Relaxed structures: Ba2SrTi3O9

In Ba2SrTi3O9, every Ti atom was replaced by Zr, Nb, Sn or Hf. Each began in the structure of Ba2SrTi3O9, and the atoms and the lattice relaxed within its symmetry.

Ba2SrSn3O9 (P4/mmm), relaxed in PBE:
{"group": "P4/mmm", "cell": {"a": 4.153, "c": 12.457}, "sites": [["Ba", "2g", 0, 0, 0.3312], ["O", "1c", 0.5, 0.5, 0], ["O", "2e", 0, 0.5, 0.5], ["O", "2h", 0.5, 0.5, 0.332], ["O", "4i", 0, 0.5, 0.1612], ["Sn", "1d", 0.5, 0.5, 0.5], ["Sn", "2h", 0.5, 0.5, 0.1641], ["Sr", "1a", 0, 0, 0]]}

Ba2SrSn3O9 (Pmmm), held on the lattice of Ba2SrTi3O9, relaxed in PBE:
{"group": "Pmmm", "cell": {"a": 3.964, "b": 4.135, "c": 11.892}, "sites": [["Ba", "2t", 0.5, 0.5, 0.331], ["O", "1a", 0, 0, 0], ["O", "1d", 0.5, 0, 0.5], ["O", "1g", 0, 0.5, 0.5], ["O", "2q", 0, 0, 0.3323], ["O", "2r", 0, 0.5, 0.1601], ["O", "2s", 0.5, 0, 0.162], ["Sn", "1c", 0, 0, 0.5], ["Sn", "2q", 0, 0, 0.1646], ["Sr", "1f", 0.5, 0.5, 0]]}
